Relaxed structures: GeSiC2

One point defect at a time was put into GeSiC2: C vacancy (next to 3 Ge and 1 Si); Ge-on-C antisite (next to 1 Ge and 3 Si). The perfect cell has 28 atoms. Its lattice was held, and the atoms relaxed.

A neutral C vacancy (next to 3 Ge and 1 Si) in GeSiC2 (R3m), 28-atom cell, spin-polarized, relaxed in PBE (GPAW):
{"group": "R3", "cell": {"a": 8.422, "c": 15.603}, "sites": [["C", "3a", 0, 0, 0.6466], ["C", "9b", 0.0476, 0.8099, 0.3147], ["C", "9b", 0.0515, 0.8106, 0.8057], ["C", "9b", 0.142, 0.4274, 0.6459], ["C", "9b", 0.1431, 0.4255, 0.1394], ["Ge", "3a", 0, 0, 0.518], ["Ge", "9b", 0.0442, 0.8207, 0.1842], ["Ge", "9b", 0.1441, 0.4266, 0.5171], ["Si", "3a", 0, 0, 0.0147], ["Si", "9b", 0.0479, 0.8093, 0.6847], ["Si", "9b", 0.1434, 0.4285, 0.0187]]}

A neutral Ge-on-C antisite (next to 1 Ge and 3 Si) in GeSiC2 (R3m), 28-atom cell, relaxed in PBE (GPAW):
{"group": "R3", "cell": {"a": 8.422, "c": 15.603}, "sites": [["C", "3a", 0, 0, 0.4255], ["C", "9b", 0.0392, 0.8109, 0.6004], ["C", "9b", 0.0496, 0.8046, 0.0947], ["C", "9b", 0.1366, 0.422, 0.4217], ["C", "9b", 0.1451, 0.4374, 0.9308], ["Ge", "3a", 0, 0, 0.7863], ["Ge", "3a", 0, 0, 0.9308], ["Ge", "9b", 0.0505, 0.8131, 0.4727], ["Ge", "9b", 0.1444, 0.4292, 0.8025], ["Si", "3a", 0, 0, 0.3037], ["Si", "9b", 0.0556, 0.7824, 0.9755], ["Si", "9b", 0.1368, 0.4278, 0.3028]]}
